Relaxed structures: GaAl4N2P3

Biaxial strain was applied to GaAl4N2P3 in the (001) plane. Positive strain is tensile. Indices refer to the conventional cell of the ordered crystal (I-4m2). The atoms and the rest of the lattice relaxed, so that the only stress is the imposed one.

GaAl4N2P3 (I-4m2), relaxed in HISS+SOC (our DFT code):
{"group": "I-4m2", "cell": {"a": 3.562, "c": 24.482}, "sites": [["Al", "4e", 0, 0, 0.1174], ["Al", "4e", 0, 0, 0.3089], ["Ga", "2b", 0, 0, 0.5], ["N", "4f", 0, 0.5, 0.654], ["P", "2c", 0, 0.5, 0.25], ["P", "4f", 0, 0.5, 0.0583]]}

GaAl4N2P3 (I-4m2), -1.6% biaxial strain in the (001) plane, relaxed in r2SCAN (our DFT code):
{"group": "I-4m2", "cell": {"a": 3.522, "c": 25.06}, "sites": [["Al", "4e", 0, 0, 0.1165], ["Al", "4e", 0, 0, 0.3086], ["Ga", "2b", 0, 0, 0.5], ["N", "4f", 0, 0.5, 0.6538], ["P", "2c", 0, 0.5, 0.25], ["P", "4f", 0, 0.5, 0.0578]]}

GaAl4N2P3 (I-4m2), -1.6% biaxial strain in the (001) plane, relaxed in PBEsol (our DFT code):
{"group": "I-4m2", "cell": {"a": 3.528, "c": 24.92}, "sites": [["Al", "4e", 0, 0, 0.1172], ["Al", "4e", 0, 0, 0.3089], ["Ga", "2b", 0, 0, 0.5], ["N", "4f", 0, 0.5, 0.6538], ["P", "2c", 0, 0.5, 0.25], ["P", "4f", 0, 0.5, 0.0579]]}

GaAl4N2P3 (I-4m2), -1.6% biaxial strain in the (001) plane, relaxed in LDA (VASP):
{"group": "I-4m2", "cell": {"a": 3.505, "c": 24.785}, "sites": [["Al", "4e", 0, 0, 0.1171], ["Al", "4e", 0, 0, 0.309], ["Ga", "2b", 0, 0, 0.5], ["N", "4f", 0, 0.5, 0.6537], ["P", "2c", 0, 0.5, 0.25], ["P", "4f", 0, 0.5, 0.0577]]}

GaAl4N2P3 (I-4m2), -1.6% biaxial strain in the (001) plane, relaxed in SG4 (VASP):
{"group": "I-4m2", "cell": {"a": 3.525, "c": 24.753}, "sites": [["Al", "4e", 0, 0, 0.1177], ["Al", "4e", 0, 0, 0.3092], ["Ga", "2b", 0, 0, 0.5], ["N", "4f", 0, 0.5, 0.6539], ["P", "2c", 0, 0.5, 0.25], ["P", "4f", 0, 0.5, 0.0582]]}

GaAl4N2P3 (I-4m2), -1.6% biaxial strain in the (001) plane, relaxed in HSE06 (our DFT code):
{"group": "I-4m2", "cell": {"a": 3.524, "c": 24.998}, "sites": [["Al", "4e", 0, 0, 0.1169], ["Al", "4e", 0, 0, 0.3087], ["Ga", "2b", 0, 0, 0.5], ["N", "4f", 0, 0.5, 0.654], ["P", "2c", 0, 0.5, 0.25], ["P", "4f", 0, 0.5, 0.0582]]}

GaAl4N2P3 (I-4m2), -1.6% biaxial strain in the (001) plane, relaxed in HISS+SOC (our DFT code):
{"group": "I-4m2", "cell": {"a": 3.506, "c": 24.937}, "sites": [["Al", "4e", 0, 0, 0.1166], ["Al", "4e", 0, 0, 0.3086], ["Ga", "2b", 0, 0, 0.5], ["N", "4f", 0, 0.5, 0.6538], ["P", "2c", 0, 0.5, 0.25], ["P", "4f", 0, 0.5, 0.0579]]}

GaAl4N2P3 (I-4m2), -0.8% biaxial strain in the (001) plane, relaxed in r2SCAN (our DFT code):
{"group": "I-4m2", "cell": {"a": 3.551, "c": 24.83}, "sites": [["Al", "4e", 0, 0, 0.1169], ["Al", "4e", 0, 0, 0.3087], ["Ga", "2b", 0, 0, 0.5], ["N", "4f", 0, 0.5, 0.6538], ["P", "2c", 0, 0.5, 0.25], ["P", "4f", 0, 0.5, 0.058]]}

GaAl4N2P3 (I-4m2), -0.8% biaxial strain in the (001) plane, relaxed in PBEsol (our DFT code):
{"group": "I-4m2", "cell": {"a": 3.557, "c": 24.668}, "sites": [["Al", "4e", 0, 0, 0.1176], ["Al", "4e", 0, 0, 0.3091], ["Ga", "2b", 0, 0, 0.5], ["N", "4f", 0, 0.5, 0.6539], ["P", "2c", 0, 0.5, 0.25], ["P", "4f", 0, 0.5, 0.0582]]}

GaAl4N2P3 (I-4m2), -0.8% biaxial strain in the (001) plane, relaxed in LDA (VASP):
{"group": "I-4m2", "cell": {"a": 3.533, "c": 24.534}, "sites": [["Al", "4e", 0, 0, 0.1175], ["Al", "4e", 0, 0, 0.3092], ["Ga", "2b", 0, 0, 0.5], ["N", "4f", 0, 0.5, 0.6538], ["P", "2c", 0, 0.5, 0.25], ["P", "4f", 0, 0.5, 0.058]]}

GaAl4N2P3 (I-4m2), -0.8% biaxial strain in the (001) plane, relaxed in SG4 (VASP):
{"group": "I-4m2", "cell": {"a": 3.554, "c": 24.486}, "sites": [["Al", "4e", 0, 0, 0.1182], ["Al", "4e", 0, 0, 0.3094], ["Ga", "2b", 0, 0, 0.5], ["N", "4f", 0, 0.5, 0.654], ["P", "2c", 0, 0.5, 0.25], ["P", "4f", 0, 0.5, 0.0584]]}

GaAl4N2P3 (I-4m2), -0.8% biaxial strain in the (001) plane, relaxed in HSE06 (our DFT code):
{"group": "I-4m2", "cell": {"a": 3.552, "c": 24.77}, "sites": [["Al", "4e", 0, 0, 0.1174], ["Al", "4e", 0, 0, 0.3088], ["Ga", "2b", 0, 0, 0.5], ["N", "4f", 0, 0.5, 0.6541], ["P", "2c", 0, 0.5, 0.25], ["P", "4f", 0, 0.5, 0.0584]]}

GaAl4N2P3 (I-4m2), -0.8% biaxial strain in the (001) plane, relaxed in HISS+SOC (our DFT code):
{"group": "I-4m2", "cell": {"a": 3.534, "c": 24.713}, "sites": [["Al", "4e", 0, 0, 0.117], ["Al", "4e", 0, 0, 0.3087], ["Ga", "2b", 0, 0, 0.5], ["N", "4f", 0, 0.5, 0.6539], ["P", "2c", 0, 0.5, 0.25], ["P", "4f", 0, 0.5, 0.0581]]}

GaAl4N2P3 (I-4m2), +0.8% biaxial strain in the (001) plane, relaxed in r2SCAN (our DFT code):
{"group": "I-4m2", "cell": {"a": 3.608, "c": 24.36}, "sites": [["Al", "4e", 0, 0, 0.1176], ["Al", "4e", 0, 0, 0.309], ["Ga", "2b", 0, 0, 0.5], ["N", "4f", 0, 0.5, 0.654], ["P", "2c", 0, 0.5, 0.25], ["P", "4f", 0, 0.5, 0.0584]]}

GaAl4N2P3 (I-4m2), +0.8% biaxial strain in the (001) plane, relaxed in PBEsol (our DFT code):
{"group": "I-4m2", "cell": {"a": 3.614, "c": 24.14}, "sites": [["Al", "4e", 0, 0, 0.1185], ["Al", "4e", 0, 0, 0.3096], ["Ga", "2b", 0, 0, 0.5], ["N", "4f", 0, 0.5, 0.6541], ["P", "2c", 0, 0.5, 0.25], ["P", "4f", 0, 0.5, 0.0587]]}

GaAl4N2P3 (I-4m2), +0.8% biaxial strain in the (001) plane, relaxed in LDA (VASP):
{"group": "I-4m2", "cell": {"a": 3.59, "c": 24.01}, "sites": [["Al", "4e", 0, 0, 0.1184], ["Al", "4e", 0, 0, 0.3096], ["Ga", "2b", 0, 0, 0.5], ["N", "4f", 0, 0.5, 0.654], ["P", "2c", 0, 0.5, 0.25], ["P", "4f", 0, 0.5, 0.0585]]}

GaAl4N2P3 (I-4m2), +0.8% biaxial strain in the (001) plane, relaxed in SG4 (VASP):
{"group": "I-4m2", "cell": {"a": 3.611, "c": 23.927}, "sites": [["Al", "4e", 0, 0, 0.1192], ["Al", "4e", 0, 0, 0.3099], ["Ga", "2b", 0, 0, 0.5], ["N", "4f", 0, 0.5, 0.6542], ["P", "2c", 0, 0.5, 0.25], ["P", "4f", 0, 0.5, 0.059]]}

GaAl4N2P3 (I-4m2), +0.8% biaxial strain in the (001) plane, relaxed in HSE06 (our DFT code):
{"group": "I-4m2", "cell": {"a": 3.61, "c": 24.282}, "sites": [["Al", "4e", 0, 0, 0.1182], ["Al", "4e", 0, 0, 0.3092], ["Ga", "2b", 0, 0, 0.5], ["N", "4f", 0, 0.5, 0.6542], ["P", "2c", 0, 0.5, 0.25], ["P", "4f", 0, 0.5, 0.0588]]}

GaAl4N2P3 (I-4m2), +0.8% biaxial strain in the (001) plane, relaxed in HISS+SOC (our DFT code):
{"group": "I-4m2", "cell": {"a": 3.591, "c": 24.238}, "sites": [["Al", "4e", 0, 0, 0.1178], ["Al", "4e", 0, 0, 0.3091], ["Ga", "2b", 0, 0, 0.5], ["N", "4f", 0, 0.5, 0.6541], ["P", "2c", 0, 0.5, 0.25], ["P", "4f", 0, 0.5, 0.0585]]}

GaAl4N2P3 (I-4m2), +1.6% biaxial strain in the (001) plane, relaxed in r2SCAN (our DFT code):
{"group": "I-4m2", "cell": {"a": 3.637, "c": 24.118}, "sites": [["Al", "4e", 0, 0, 0.118], ["Al", "4e", 0, 0, 0.3092], ["Ga", "2b", 0, 0, 0.5], ["N", "4f", 0, 0.5, 0.6541], ["P", "2c", 0, 0.5, 0.25], ["P", "4f", 0, 0.5, 0.0587]]}

GaAl4N2P3 (I-4m2), +1.6% biaxial strain in the (001) plane, relaxed in PBEsol (our DFT code):
{"group": "I-4m2", "cell": {"a": 3.643, "c": 23.87}, "sites": [["Al", "4e", 0, 0, 0.119], ["Al", "4e", 0, 0, 0.3098], ["Ga", "2b", 0, 0, 0.5], ["N", "4f", 0, 0.5, 0.6542], ["P", "2c", 0, 0.5, 0.25], ["P", "4f", 0, 0.5, 0.059]]}

GaAl4N2P3 (I-4m2), +1.6% biaxial strain in the (001) plane, relaxed in LDA (VASP):
{"group": "I-4m2", "cell": {"a": 3.619, "c": 23.743}, "sites": [["Al", "4e", 0, 0, 0.1189], ["Al", "4e", 0, 0, 0.3099], ["Ga", "2b", 0, 0, 0.5], ["N", "4f", 0, 0.5, 0.6541], ["P", "2c", 0, 0.5, 0.25], ["P", "4f", 0, 0.5, 0.0588]]}

GaAl4N2P3 (I-4m2), +1.6% biaxial strain in the (001) plane, relaxed in SG4 (VASP):
{"group": "I-4m2", "cell": {"a": 3.64, "c": 23.64}, "sites": [["Al", "4e", 0, 0, 0.1198], ["Al", "4e", 0, 0, 0.3102], ["Ga", "2b", 0, 0, 0.5], ["N", "4f", 0, 0.5, 0.6543], ["P", "2c", 0, 0.5, 0.25], ["P", "4f", 0, 0.5, 0.0593]]}

GaAl4N2P3 (I-4m2), +1.6% biaxial strain in the (001) plane, relaxed in HSE06 (our DFT code):
{"group": "I-4m2", "cell": {"a": 3.638, "c": 24.03}, "sites": [["Al", "4e", 0, 0, 0.1187], ["Al", "4e", 0, 0, 0.3094], ["Ga", "2b", 0, 0, 0.5], ["N", "4f", 0, 0.5, 0.6544], ["P", "2c", 0, 0.5, 0.25], ["P", "4f", 0, 0.5, 0.0591]]}

GaAl4N2P3 (I-4m2), +1.6% biaxial strain in the (001) plane, relaxed in HISS+SOC (our DFT code):
{"group": "I-4m2", "cell": {"a": 3.62, "c": 23.994}, "sites": [["Al", "4e", 0, 0, 0.1182], ["Al", "4e", 0, 0, 0.3093], ["Ga", "2b", 0, 0, 0.5], ["N", "4f", 0, 0.5, 0.6542], ["P", "2c", 0, 0.5, 0.25], ["P", "4f", 0, 0.5, 0.0587]]}

GaAl4N2P3 (I-4m2), +1.6% biaxial strain in the (001) plane, other dimensions held, relaxed in r2SCAN (our DFT code):
{"group": "I-4m2", "cell": {"a": 3.637, "c": 24.598}, "sites": [["Al", "4e", 0, 0, 0.1173], ["Al", "4e", 0, 0, 0.3088], ["Ga", "2b", 0, 0, 0.5], ["N", "4f", 0, 0.5, 0.654], ["P", "2c", 0, 0.5, 0.25], ["P", "4f", 0, 0.5, 0.0583]]}

GaAl4N2P3 (I-4m2), +1.6% biaxial strain in the (001) plane, other dimensions held, relaxed in PBEsol (our DFT code):
{"group": "I-4m2", "cell": {"a": 3.643, "c": 24.41}, "sites": [["Al", "4e", 0, 0, 0.1181], ["Al", "4e", 0, 0, 0.3093], ["Ga", "2b", 0, 0, 0.5], ["N", "4f", 0, 0.5, 0.654], ["P", "2c", 0, 0.5, 0.25], ["P", "4f", 0, 0.5, 0.0585]]}

GaAl4N2P3 (I-4m2), +1.6% biaxial strain in the (001) plane, other dimensions held, relaxed in LDA (VASP):
{"group": "I-4m2", "cell": {"a": 3.619, "c": 24.278}, "sites": [["Al", "4e", 0, 0, 0.118], ["Al", "4e", 0, 0, 0.3094], ["Ga", "2b", 0, 0, 0.5], ["N", "4f", 0, 0.5, 0.6539], ["P", "2c", 0, 0.5, 0.25], ["P", "4f", 0, 0.5, 0.0583]]}

GaAl4N2P3 (I-4m2), +1.6% biaxial strain in the (001) plane, other dimensions held, relaxed in SG4 (VASP):
{"group": "I-4m2", "cell": {"a": 3.64, "c": 24.212}, "sites": [["Al", "4e", 0, 0, 0.1188], ["Al", "4e", 0, 0, 0.3096], ["Ga", "2b", 0, 0, 0.5], ["N", "4f", 0, 0.5, 0.6542], ["P", "2c", 0, 0.5, 0.25], ["P", "4f", 0, 0.5, 0.0589]]}

GaAl4N2P3 (I-4m2), +1.6% biaxial strain in the (001) plane, other dimensions held, relaxed in HSE06 (our DFT code):
{"group": "I-4m2", "cell": {"a": 3.638, "c": 24.528}, "sites": [["Al", "4e", 0, 0, 0.1178], ["Al", "4e", 0, 0, 0.3089], ["Ga", "2b", 0, 0, 0.5], ["N", "4f", 0, 0.5, 0.6542], ["P", "2c", 0, 0.5, 0.25], ["P", "4f", 0, 0.5, 0.0587]]}

GaAl4N2P3 (I-4m2), +1.6% biaxial strain in the (001) plane, other dimensions held, relaxed in HISS+SOC (our DFT code):
{"group": "I-4m2", "cell": {"a": 3.62, "c": 24.475}, "sites": [["Al", "4e", 0, 0, 0.1174], ["Al", "4e", 0, 0, 0.3088], ["Ga", "2b", 0, 0, 0.5], ["N", "4f", 0, 0.5, 0.654], ["P", "2c", 0, 0.5, 0.25], ["P", "4f", 0, 0.5, 0.0584]]}
